Relaxed structures: Na2CdPb

In Na2CdPb, every Pb atom was replaced by Si or Ge. Each began in the structure of Na2CdPb, and the atoms and the lattice relaxed within its symmetry.

Na2CdGe (F-43m), held on the lattice of Na2CdPb, relaxed in PBE:
{"group": "F-43m", "cell": {"a": 7.506}, "sites": [["Cd", "4d", 0.25, 0.25, 0.75], ["Ge", "4a", 0, 0, 0], ["Na", "4b", 0, 0, 0.5], ["Na", "4c", 0.25, 0.25, 0.25]]}
